Relaxed structures: La2NiSiS6

In La2NiSiS6, every S atom was replaced by O, Se or Te. Each began in the structure of La2NiSiS6, and the atoms and the lattice relaxed within its symmetry.

La2NiSiO6 (P4/mmm), spin-polarized, not the ground state, unstable to distortion according to a learned potential, relaxed in PBEsol:
{"group": "P4/mmm", "cell": {"a": 3.734, "c": 7.714}, "sites": [["La", "2h", 0.5, 0.5, 0.2356], ["Ni", "1a", 0, 0, 0], ["O", "2e", 0, 0.5, 0.5], ["O", "2f", 0, 0.5, 0], ["O", "2g", 0, 0, 0.2782], ["Si", "1b", 0, 0, 0.5]]}

La2NiSiSe6 (P4/mmm), held on the lattice of La2NiSiS6, relaxed in PBEsol:
{"group": "P4/mmm", "cell": {"a": 4.531, "c": 9.031}, "sites": [["La", "2h", 0.5, 0.5, 0.2376], ["Ni", "1a", 0, 0, 0], ["Se", "2e", 0, 0.5, 0.5], ["Se", "2f", 0, 0.5, 0], ["Se", "2g", 0, 0, 0.2472], ["Si", "1b", 0, 0, 0.5]]}
